Relaxed structures: WSeTe

Biaxial strain was applied to a sheet of WSeTe in its plane. Positive strain is tensile. Only the atoms relaxed in the strained cells.

A sheet of WSeTe, +0.8% biaxial strain in its plane, relaxed in PBE (VASP):
3
Lattice="3.4651 0 0 -1.7326 3.0009 0 0 0 16.5143" pbc="T T F"
Te 1.733 1 6.518
W 0 2.001 8.38
Se 1.733 1 9.996

A sheet of WSeTe, +1.6% biaxial strain in its plane, relaxed in PBE (VASP):
3
Lattice="3.4926 0 0 -1.7463 3.0247 0 0 0 16.5143" pbc="T T F"
Te 1.746 1.008 6.528
W 0 2.016 8.38
Se 1.746 1.008 9.986

A sheet of WSeTe, +2.4% biaxial strain in its plane, relaxed in PBE (VASP):
3
Lattice="3.5201 0 0 -1.7601 3.0485 0 0 0 16.5143" pbc="T T F"
Te 1.76 1.016 6.539
W 0 2.032 8.379
Se 1.76 1.016 9.976
